Relaxed structures: GaAl3Sb3As

In GaAl3Sb3As, every Al atom was replaced by B or In. Each began in the structure of GaAl3Sb3As, and the atoms and the lattice relaxed within its symmetry.

GaAl3Sb3As (Pmm2), relaxed in LDA (VASP):
{"group": "Pmm2", "cell": {"a": 4.247, "b": 8.502, "c": 5.972}, "sites": [["Al", "1b", 0, 0.5, 0.9929], ["Al", "2h", 0.5, 0.2338, 0.4902], ["As", "1c", 0.5, 0, 0.2471], ["Ga", "1a", 0, 0, 0.0235], ["Sb", "1d", 0.5, 0.5, 0.2539], ["Sb", "2g", 0, 0.2408, 0.7511]]}

GaAl3Sb3As (Pmm2), relaxed in vdW-DF3-opt1 (Quantum ESPRESSO):
{"group": "Pmm2", "cell": {"a": 4.28, "b": 8.557, "c": 6.015}, "sites": [["Al", "1b", 0, 0.5, 0.9932], ["Al", "2h", 0.5, 0.235, 0.4908], ["As", "1c", 0.5, 0, 0.2492], ["Ga", "1a", 0, 0, 0.0227], ["Sb", "1d", 0.5, 0.5, 0.2528], ["Sb", "2g", 0, 0.2421, 0.7502]]}

GaAl3Sb3As (Pmm2), relaxed in LAK (VASP):
{"group": "Pmm2", "cell": {"a": 4.349, "b": 8.691, "c": 6.124}, "sites": [["Al", "1b", 0, 0.5, 0.9929], ["Al", "2h", 0.5, 0.2349, 0.4905], ["As", "1c", 0.5, 0, 0.2524], ["Ga", "1a", 0, 0, 0.0234], ["Sb", "1d", 0.5, 0.5, 0.2511], ["Sb", "2g", 0, 0.2428, 0.7495]]}

GaB3Sb3As (Pmm2), relaxed in PBEsol (our DFT code):
{"group": "Pmm2", "cell": {"a": 3.76, "b": 7.51, "c": 5.373}, "sites": [["As", "1c", 0.5, 0, 0.3043], ["B", "1b", 0, 0.5, 0.9866], ["B", "2h", 0.5, 0.2496, 0.4914], ["Ga", "1a", 0, 0, 0.0313], ["Sb", "1d", 0.5, 0.5, 0.23], ["Sb", "2g", 0, 0.2644, 0.7325]]}

GaB3Sb3As (Pmm2), relaxed in vdW-DF3-opt1 (Quantum ESPRESSO):
{"group": "Pmm2", "cell": {"a": 3.773, "b": 7.539, "c": 5.391}, "sites": [["As", "1c", 0.5, 0, 0.3035], ["B", "1b", 0, 0.5, 0.9865], ["B", "2h", 0.5, 0.25, 0.4919], ["Ga", "1a", 0, 0, 0.0304], ["Sb", "1d", 0.5, 0.5, 0.23], ["Sb", "2g", 0, 0.2643, 0.7329]]}

GaB3Sb3As (Pmm2), relaxed in LAK (VASP):
{"group": "Pmm2", "cell": {"a": 3.837, "b": 7.661, "c": 5.479}, "sites": [["As", "1c", 0.5, 0, 0.3035], ["B", "1b", 0, 0.5, 0.9845], ["B", "2h", 0.5, 0.2486, 0.4918], ["Ga", "1a", 0, 0, 0.0334], ["Sb", "1d", 0.5, 0.5, 0.2291], ["Sb", "2g", 0, 0.2638, 0.7329]]}

GaB3Sb3As (Pmm2), relaxed in HSE06 (VASP):
{"group": "Pmm2", "cell": {"a": 3.765, "b": 7.522, "c": 5.391}, "sites": [["As", "1c", 0.5, 0, 0.3039], ["B", "1b", 0, 0.5, 0.9866], ["B", "2h", 0.5, 0.2498, 0.4915], ["Ga", "1a", 0, 0, 0.0312], ["Sb", "1d", 0.5, 0.5, 0.23], ["Sb", "2g", 0, 0.2646, 0.7326]]}

GaIn3Sb3As (Pmm2), relaxed in r2SCAN (our DFT code):
{"group": "Pmm2", "cell": {"a": 4.474, "b": 9.017, "c": 6.314}, "sites": [["As", "1c", 0.5, 0, 0.225], ["Ga", "1a", 0, 0, 0.0191], ["In", "1b", 0, 0.5, 0.9932], ["In", "2h", 0.5, 0.2293, 0.4902], ["Sb", "1d", 0.5, 0.5, 0.2615], ["Sb", "2g", 0, 0.2326, 0.7605]]}

GaIn3Sb3As (Pmm2), relaxed in PBEsol (our DFT code):
{"group": "Pmm2", "cell": {"a": 4.454, "b": 8.973, "c": 6.278}, "sites": [["As", "1c", 0.5, 0, 0.2244], ["Ga", "1a", 0, 0, 0.0205], ["In", "1b", 0, 0.5, 0.9924], ["In", "2h", 0.5, 0.2291, 0.49], ["Sb", "1d", 0.5, 0.5, 0.2617], ["Sb", "2g", 0, 0.2325, 0.7604]]}

GaIn3Sb3As (Pmm2), relaxed in LDA (VASP):
{"group": "Pmm2", "cell": {"a": 4.414, "b": 8.893, "c": 6.223}, "sites": [["As", "1c", 0.5, 0, 0.2244], ["Ga", "1a", 0, 0, 0.0211], ["In", "1b", 0, 0.5, 0.9919], ["In", "2h", 0.5, 0.2293, 0.4901], ["Sb", "1d", 0.5, 0.5, 0.2615], ["Sb", "2g", 0, 0.2323, 0.7604]]}

GaIn3Sb3As (Pmm2), relaxed in vdW-DF3-opt1 (Quantum ESPRESSO):
{"group": "Pmm2", "cell": {"a": 4.468, "b": 8.999, "c": 6.295}, "sites": [["As", "1c", 0.5, 0, 0.2244], ["Ga", "1a", 0, 0, 0.0201], ["In", "1b", 0, 0.5, 0.9924], ["In", "2h", 0.5, 0.2293, 0.4903], ["Sb", "1d", 0.5, 0.5, 0.2619], ["Sb", "2g", 0, 0.2326, 0.7603]]}

GaIn3Sb3As (Pmm2), relaxed in LAK (VASP):
{"group": "Pmm2", "cell": {"a": 4.566, "b": 9.198, "c": 6.458}, "sites": [["As", "1c", 0.5, 0, 0.2249], ["Ga", "1a", 0, 0, 0.016], ["In", "1b", 0, 0.5, 0.9967], ["In", "2h", 0.5, 0.2279, 0.4897], ["Sb", "1d", 0.5, 0.5, 0.2629], ["Sb", "2g", 0, 0.2335, 0.76]]}

GaIn3Sb3As (Pmm2), relaxed in HSE06 (VASP):
{"group": "Pmm2", "cell": {"a": 4.483, "b": 8.962, "c": 6.294}, "sites": [["As", "1c", 0.5, 0, 0.2255], ["Ga", "1a", 0, 0, 0.0178], ["In", "1b", 0, 0.5, 0.9956], ["In", "2h", 0.5, 0.2299, 0.4917], ["Sb", "1d", 0.5, 0.5, 0.2598], ["Sb", "2g", 0, 0.2334, 0.7589]]}

GaIn3Sb3As (Pmm2), relaxed in optB88-vdW (CP2K):
{"group": "Pmm2", "cell": {"a": 4.559, "b": 9.176, "c": 6.412}, "sites": [["As", "1c", 0.5, 0, 0.2248], ["Ga", "1a", 0, 0, 0.019], ["In", "1b", 0, 0.5, 0.9933], ["In", "2h", 0.5, 0.2291, 0.4905], ["Sb", "1d", 0.5, 0.5, 0.2618], ["Sb", "2g", 0, 0.233, 0.76]]}
